Relaxed structures: BiSb3P4S4

In BiSb3P4S4, every S atom was replaced by O, Se or Te. Each began in the structure of BiSb3P4S4, and the atoms and the lattice relaxed within its symmetry.

BiSb3P4S4 (P1), relaxed in rVV10 (our DFT code):
12
Lattice="2.4038 5.6373 -0.2509 2.288 -3.2475 -6.2198 -4.4074 2.39 -6.4564" pbc="T T T"
Bi -2.054 -0.704 -12.617
P -1.575 2.571 -10.997
S 1.592 2.247 -9.381
Sb -1.428 0.541 -8.125
P -0.81 5.654 -6.546
Sb 0.168 2.427 -6.39
P 1.351 0.062 -6.26
P 0.657 5.726 -4.825
S -1.29 2.186 -4.362
S 3.214 2.267 -4.301
S 1.488 -0.16 -2.882
Sb 0.808 3.844 -1.918

BiSb3P4S4 (P1), relaxed in vdW-DF2 (VASP):
12
Lattice="2.6761 5.9762 -0.2352 2.3969 -3.3994 -6.2965 -4.6838 2.418 -6.5167" pbc="T T T"
P -1.674 2.664 -11.107
S 1.821 2.405 -9.48
Sb -1.552 0.569 -8.213
P -0.691 6.007 -6.601
Sb 0.131 2.437 -6.447
P 1.524 0.138 -6.33
Bi 2.354 -3.328 -6.236
P 0.781 6.043 -4.866
S -1.318 2.163 -4.386
S 3.489 2.338 -4.33
S 1.664 -0.105 -2.909
Sb 0.899 4.099 -1.93

BiSb3P4S4 (P1), relaxed in LDA (CP2K):
12
Lattice="2.1977 5.41 -0.2587 2.1233 -3.1177 -6.1379 -4.122 2.3442 -6.409" pbc="T T T"
Bi -1.882 -0.585 -12.488
P -1.474 2.502 -10.899
S 1.393 2.158 -9.292
Sb -1.306 0.524 -8.034
P -0.848 5.407 -6.478
Sb 0.184 2.429 -6.33
P 1.172 0.026 -6.181
P 0.611 5.529 -4.782
S -1.264 2.199 -4.338
S 2.927 2.224 -4.267
S 1.316 -0.188 -2.871
Sb 0.759 3.654 -1.898

BiSb3P4O4 (P1), relaxed in rVV10 (our DFT code):
12
Lattice="2.0534 5.6608 -0.0157 2.1801 -3.5802 -5.0769 -4.7355 2.5925 -5.4599" pbc="T T T"
O -1.775 4.153 -8.909
P -2.381 2.723 -8.727
O 0.77 3.019 -7.361
Sb -1.386 0.262 -6.927
Bi -4.496 2.43 -5.56
P 0.873 -0.087 -5.545
Sb -0.141 2.322 -5.308
P -1.274 5.566 -5.198
O -1.242 1.522 -3.466
P -0.284 6.099 -3.243
O 1.232 0.195 -2.214
Sb 0.652 3.89 -2.114

BiSb3P4Se4 (P1), relaxed in rVV10 (our DFT code):
12
Lattice="2.5937 5.8158 -0.3087 2.248 -3.201 -6.4037 -4.3868 2.3736 -6.6783" pbc="T T T"
Bi -2.093 -0.686 -13.015
P -1.482 2.609 -11.455
Se 1.622 2.418 -9.719
Sb -1.368 0.571 -8.325
P -0.576 5.826 -6.822
Sb 0.237 2.52 -6.634
P 1.453 0.173 -6.502
P 0.868 5.847 -5.1
Se -1.26 2.292 -4.468
Se 3.302 2.485 -4.418
Se 1.411 -0.107 -3.005
Sb 0.983 3.944 -1.943

BiSb3P4Te4 (P1), relaxed in rVV10 (our DFT code):
12
Lattice="2.9045 6.0809 -0.4017 2.2252 -3.1315 -6.6684 -4.4265 2.3754 -7.014" pbc="T T T"
P -1.403 2.69 -12.148
Te 1.755 2.763 -10.176
Sb -1.312 0.629 -8.613
P -0.259 6.09 -7.251
Sb 0.322 2.634 -7.014
P 1.61 0.326 -6.869
Bi 2.231 -3.04 -6.612
P 1.15 6.052 -5.518
Te -1.246 2.444 -4.653
Te 3.474 2.777 -4.609
Te 1.399 0.041 -3.14
Sb 1.231 4.096 -1.975

BiSb3P4Te4 (P1), relaxed in vdW-DF2 (VASP) (doubtful: it relaxed to a cell whose proportions differ from the given one's by over 8%):
12
Lattice="3.4425 6.5391 -0.3029 2.3111 -3.3302 -6.8237 -4.6912 2.1732 -7.0429" pbc="T T T"
P -1.375 2.638 -12.182
Te 2.17 2.862 -10.254
Sb -1.37 0.394 -8.658
Sb 0.3 2.494 -7.162
Bi 5.533 3.143 -7.173
P 0.182 6.371 -7.169
P 1.946 0.36 -6.912
P 1.548 6.446 -5.404
Te -1.227 2.422 -4.735
Te 3.898 2.97 -4.701
Te 1.636 0.058 -3.181
Sb 1.512 4.307 -1.887

BiSb3P4Te4 (P1), relaxed in LDA (CP2K):
12
Lattice="2.594 5.814 -0.3803 1.999 -3.0226 -6.6612 -4.1253 2.3248 -7.0711" pbc="T T T"
Bi -2.024 -0.549 -13.656
P -1.372 2.547 -12.225
Te 1.416 2.62 -10.18
Sb -1.215 0.648 -8.634
P -0.413 5.779 -7.259
Sb 0.31 2.64 -6.994
P 1.326 0.247 -6.849
P 0.999 5.764 -5.552
Te -1.275 2.411 -4.693
Te 3.052 2.669 -4.618
Te 1.169 0.016 -3.136
Sb 1.121 3.915 -1.963

BiSb3P4Se4 (P1), held on the lattice of BiSb3P4S4, relaxed in rVV10 (our DFT code):
12
Lattice="2.4041 5.6377 -0.2496 2.2877 -3.249 -6.2214 -4.4077 2.3886 -6.457" pbc="T T T"
P -1.558 2.498 -11.096
Se 1.456 2.226 -9.366
Sb -1.382 0.512 -8.085
P -0.809 5.651 -6.572
Sb 0.238 2.471 -6.406
Bi -4.264 2.588 -6.403
P 1.351 0.063 -6.294
P 0.664 5.653 -4.904
Se -1.292 2.256 -4.273
Se 3.211 2.341 -4.226
Se 1.363 -0.197 -2.89
Sb 0.853 3.832 -1.877
